Relaxed structures: Rb2AgPS4

Films of Rb2AgPS4 were cut with (001) or (100) faces. Each has the bulk's composition, and bare surfaces. The in-plane lattice was held at the bulk's, and all atoms relaxed.

Rb2AgPS4 (P-1), relaxed in HSE06:
{"group": "P-1", "cell": {"a": 6.71, "b": 6.988, "c": 11.147, "alpha": 96.02, "beta": 105.94, "gamma": 111.46}, "sites": [["Ag", "2i", 0.2787, 0.5944, 0.4143], ["P", "2i", 0.3627, 0.6379, 0.7307], ["Rb", "2i", 0.0615, 0.0306, 0.3152], ["Rb", "2i", 0.3527, 0.727, 0.0995], ["S", "2i", 0.0714, 0.5564, 0.7796], ["S", "2i", 0.3494, 0.3694, 0.6266], ["S", "2i", 0.361, 0.2344, 0.1075], ["S", "2i", 0.3753, 0.8575, 0.6214]]}

Rb2AgPS4 (P-1), relaxed in PBEsol:
{"group": "P-1", "cell": {"a": 6.591, "b": 6.828, "c": 10.869, "alpha": 95.23, "beta": 107.14, "gamma": 110.85}, "sites": [["Ag", "2i", 0.2884, 0.592, 0.4138], ["P", "2i", 0.361, 0.6434, 0.7294], ["Rb", "2i", 0.0659, 0.0232, 0.3166], ["Rb", "2i", 0.3523, 0.7288, 0.1012], ["S", "2i", 0.0658, 0.5627, 0.7798], ["S", "2i", 0.3419, 0.3664, 0.6217], ["S", "2i", 0.3534, 0.2314, 0.1037], ["S", "2i", 0.3719, 0.8679, 0.6144]]}

Rb2AgPS4 (P-1), relaxed in r2SCAN:
{"group": "P-1", "cell": {"a": 6.679, "b": 6.929, "c": 11.023, "alpha": 95.49, "beta": 106.81, "gamma": 111.4}, "sites": [["Ag", "2i", 0.2819, 0.5915, 0.4135], ["P", "2i", 0.3642, 0.6422, 0.7315], ["Rb", "2i", 0.0622, 0.0248, 0.3147], ["Rb", "2i", 0.3513, 0.7283, 0.1017], ["S", "2i", 0.0722, 0.5589, 0.7814], ["S", "2i", 0.3458, 0.3706, 0.6242], ["S", "2i", 0.3538, 0.2318, 0.1042], ["S", "2i", 0.3734, 0.8637, 0.6193]]}

The (001) surface of Rb2AgPS4 (P-1), 10.1 Å film, relaxed in HSE06:
16
Lattice="6.7094 -0.0447 0 -2.5169 6.5185 0 0 0 21.0808" pbc="T T F"
Rb 4.166 2.002 6.448
S 2.755 5.136 6.385
S -0.149 4.064 7.615
P 1.754 4.712 8.083
Rb 0.744 0.431 8.677
S 2.684 3.231 9.181
S 1.625 6.421 9.225
Ag 5.25 3.516 9.67
Ag 2.188 5.258 11.411
S -0.897 2.398 11.856
S -1.957 5.588 11.9
Rb 2.5 1.87 12.404
P -1.026 4.107 12.997
S 0.877 4.755 13.466
Rb 5.789 0.253 14.633
S 4.683 3.638 14.695

The (001) surface of Rb2AgPS4 (P-1), 10.1 Å film, relaxed in PBEsol:
16
Lattice="6.5906 -0.0004 0 -2.4303 6.3807 0 0 0 21.0808" pbc="T T F"
S 2.713 5.168 6.498
Rb 4.041 2.053 6.582
S -0.221 4.104 7.685
P 1.685 4.74 8.184
Rb 0.645 0.544 8.769
S 2.597 3.222 9.28
S 4.007 0.049 9.368
Ag 5.07 3.549 9.676
Ag 2.292 5.11 11.405
S -0.805 2.229 11.713
S -1.824 5.437 11.801
Rb 2.558 1.735 12.312
P -0.913 3.92 12.897
S 0.993 4.556 13.396
Rb 5.752 0.225 14.499
S 4.65 3.491 14.583

The (001) surface of Rb2AgPS4 (P-1), 10.1 Å film, relaxed in r2SCAN:
16
Lattice="6.6786 -0.0361 0 -2.4974 6.4629 0 0 0 21.0808" pbc="T T F"
Rb 4.083 2.04 6.506
S 2.736 5.201 6.454
S -0.192 4.112 7.621
P 1.703 4.764 8.131
Rb 0.666 0.524 8.746
S 2.624 3.263 9.23
S 4.061 -0.012 9.311
Ag 5.172 3.556 9.656
Ag 2.242 5.157 11.425
S -0.828 2.298 11.769
S -1.888 5.486 11.851
Rb 2.567 1.762 12.335
P -0.968 3.985 12.949
S 0.928 4.637 13.46
Rb 5.828 0.21 14.575
S 4.679 3.512 14.627

The (100) surface of Rb2AgPS4 (P-1), 11.5 Å film, relaxed in HSE06:
32
Lattice="6.9875 -0.052 0 -1.0957 11.0979 0 0 0 23.7738" pbc="T T F"
S 2.614 2.91 6.318
Rb -0.517 7.13 6.924
Rb 2.02 10.962 7.433
S 5.581 10.221 7.8
P 2.849 3.687 8.132
S 4.572 4.88 8.209
S 1.3 4.986 8.624
Rb 6.458 2.241 8.826
Ag 2.977 6.786 8.917
S 2.996 2.293 9.603
P 5.214 9.481 9.676
S 3.225 8.944 9.783
S -0.452 8.04 10.08
Ag 5.317 5.809 10.548
S 5.414 10.953 11.113
Rb 1.956 4.591 11.912
Rb 1.716 10.908 11.862
S 5.245 4.493 12.66
Ag 5.342 9.637 13.226
S 4.123 7.459 13.694
S 0.446 6.554 13.991
P 5.445 5.965 14.098
S 1.772 2.108 14.171
Rb 5.297 2.107 14.947
Ag 0.695 8.712 14.857
S 2.372 10.513 15.15
P 1.918 0.713 15.641
S -0.901 10.619 15.565
S 5.079 5.226 15.974
Rb 1.651 4.536 16.341
Rb 4.189 8.368 16.85
S 2.153 1.491 17.456

The (100) surface of Rb2AgPS4 (P-1), 11.5 Å film, relaxed in PBEsol:
32
Lattice="6.8278 0.0001 0 -0.9899 10.8245 0 0 0 23.7738" pbc="T T F"
S 2.311 2.771 6.402
Rb -0.529 7.065 7.052
Rb 2.035 10.662 7.565
S 5.463 10.111 7.985
S 4.449 4.75 8.111
P 2.677 3.577 8.179
S 1.188 4.949 8.736
Ag 3.004 6.591 8.959
Rb 6.275 2.278 9.133
S 2.905 2.231 9.694
P 5.112 9.302 9.842
S 3.139 8.673 9.917
S -0.317 7.862 10.225
Ag 5.35 5.657 10.342
S 5.214 10.758 11.326
Rb 2.095 4.593 11.884
Rb 1.606 10.561 11.89
S 5.315 4.396 12.448
Ag 5.179 9.498 13.432
S 4.018 7.293 13.549
P 5.417 5.853 13.932
S 0.562 6.481 13.857
S 1.786 2.099 14.08
Rb 5.244 2.052 14.641
Ag 0.697 8.563 14.815
S 2.513 10.206 15.038
P 2.014 0.753 15.595
S -0.748 10.404 15.663
S 5.066 5.043 15.788
Rb 1.666 4.492 16.209
Rb 4.23 8.09 16.722
S 2.38 1.559 17.371

The (100) surface of Rb2AgPS4 (P-1), 11.5 Å film, relaxed in r2SCAN:
32
Lattice="6.9285 -0.0167 0 -1.0312 10.9764 0 0 0 23.7738" pbc="T T F"
S 2.331 2.855 6.377
Rb -0.507 7.14 7.005
Rb 2.061 10.835 7.488
S 5.551 10.237 7.939
S 4.494 4.814 8.074
P 2.727 3.652 8.152
S 1.248 5.016 8.726
Ag 3.062 6.715 8.941
Rb 6.379 2.318 9.047
S 2.962 2.288 9.645
P 5.185 9.455 9.8
S 3.213 8.834 9.873
S -0.37 8.02 10.207
Ag 5.382 5.76 10.395
S 5.29 10.917 11.272
Rb 2.095 4.617 11.919
Rb 1.623 10.738 11.855
S 5.357 4.422 12.501
Ag 5.265 9.579 13.378
S 4.088 7.335 13.567
S 0.505 6.521 13.901
P 5.462 5.883 13.973
S 1.787 2.091 14.128
Rb 5.299 2.043 14.727
Ag 0.656 8.64 14.833
S 2.47 10.339 15.048
P 2.022 0.726 15.622
S -0.776 10.541 15.7
S 5.095 5.102 15.835
Rb 1.657 4.519 16.286
Rb 4.225 8.215 16.769
S 2.418 1.523 17.396
